Relaxed structures: WMoN2

Biaxial strain was applied to WMoN2 in the (0001) plane. Positive strain is tensile. The atoms and the rest of the lattice relaxed, so that the only stress is the imposed one.

WMoN2 (P-3m1), +1.2% biaxial strain in the (0001) plane, relaxed in PBEsol (Quantum ESPRESSO):
{"group": "P-3m1", "cell": {"a": 2.861, "c": 5.653}, "sites": [["Mo", "1a", 0, 0, 0], ["N", "2d", "1/3", "2/3", 0.7488], ["W", "1b", 0, 0, 0.5]]}

WMoN2 (P-3m1), +2.4% biaxial strain in the (0001) plane, relaxed in PBEsol (Quantum ESPRESSO):
{"group": "P-3m1", "cell": {"a": 2.895, "c": 5.612}, "sites": [["Mo", "1a", 0, 0, 0], ["N", "2d", "1/3", "2/3", 0.7484], ["W", "1b", 0, 0, 0.5]]}

WMoN2 (P-3m1), +3.6% biaxial strain in the (0001) plane, relaxed in PBEsol (Quantum ESPRESSO):
{"group": "P-3m1", "cell": {"a": 2.929, "c": 5.572}, "sites": [["Mo", "1a", 0, 0, 0], ["N", "2d", "1/3", "2/3", 0.7481], ["W", "1b", 0, 0, 0.5]]}

WMoN2 (P-3m1), +3.6% biaxial strain in the (0001) plane, other dimensions held, relaxed in PBEsol (Quantum ESPRESSO):
{"group": "P-3m1", "cell": {"a": 2.929, "c": 5.696}, "sites": [["Mo", "1a", 0, 0, 0], ["N", "2d", "1/3", "2/3", 0.7476], ["W", "1b", 0, 0, 0.5]]}
